Crystal record: PtNiSi3 (P3m1)

PtNiSi3 was modelled from PtNiAl3 (P3m1; itself made from Al3Ni2 by substitution) by replacing Al by Si.

Method
VASP relaxed the cell in PBEsol, with PBE PAW potentials (Si, Ni, Pt), a 500 eV cutoff, Gaussian smearing of 0.1 eV. A copy was also relaxed with the machine-learned potential PET-OMat-S.

Computing times, on virtual CPUs of a shared server
Method | k-points | One run
PBEsol (VASP) | 10×10×7 | 60 s on 1 CPU
SCAN (VASP) | 10×10×7 | 3.5 min on 1 CPU
PET-OMat-S | n/a | under 1 s on 1 CPU
One run is the wall time to compute the 5-atom cell from scratch, at fixed geometry with those k-points, plus any analysis of its bands, orbitals and charges, which differs between methods.

A machine-learned potential finds that this structure, once disturbed, distorts and gains at least 138 meV per atom. The properties listed below are for a state with no moment on Ni. The plasma energy is the unscreened one, from the bands' slopes on the Fermi surface, which was sampled on a fine grid of its own, and not on the k-mesh. It is not the plasmon's energy, which is shifted by transitions between bands. Among metals that have been measured, Drude fits to optical data mostly come within 10% of such values for simple and noble metals. They are up to about 40% lower for transition metals and their compounds, and lower still for strongly correlated ones. The mean over directions is a root mean square. Spin-orbit coupling can matter with Pt: in tests on metals with 5d elements, it lowered the plasma energy by 5% typically and 17% at most. The product ρλ of resistivity and mean free path follows from the Fermi surface alone, which was sampled on a fine grid of its own, and not on the k-mesh. It assumes one mean free path λ for all electrons, and gives neither ρ nor λ by itself. The smaller it is, the less resistivity a thin film's or wire's surfaces add. As a guide to real films it is rough: among metals that have been measured, fits to resistivity against thickness match it for some, and are larger for most, at times tenfold. The mean over directions is a harmonic one. Spin-orbit coupling can matter with Pt: in tests on W and Pt, it raised ρλ by 10 to 25%.

Structure
data_PtNiSi3
_symmetry_space_group_name_H-M 'P3m1'
_symmetry_Int_Tables_number 156
_cell_length_a 3.838
_cell_length_b 3.838
_cell_length_c 5.579
_cell_angle_alpha 90
_cell_angle_beta 90
_cell_angle_gamma 120
loop_
_atom_site_label
_atom_site_fract_x
_atom_site_fract_y
_atom_site_fract_z
Si1 0 0 0.9564
Si2 0.3333 0.6667 0.659
Si3 0.6667 0.3333 0.3844
Ni1 0.6667 0.3333 0.7904
Pt1 0.3333 0.6667 0.2098

Properties
Property | PBEsol | PET-OMat-S
Formation energy (eV/atom) | −0.337 | −0.270
Volume per atom (Å³) | 14.24 | 14.75
Drude plasma energy (mean over directions), in eV | 6.28 | n/a
Resistivity times mean free path, ρλ (mean over directions), in 10⁻¹⁶ Ω m² | 9.2 | n/a

It has no band gap in PBEsol.

Stability
At 0 K, PET-OMat-S finds it unstable, with imaginary vibration at the zone centre (down to 30i cm⁻¹).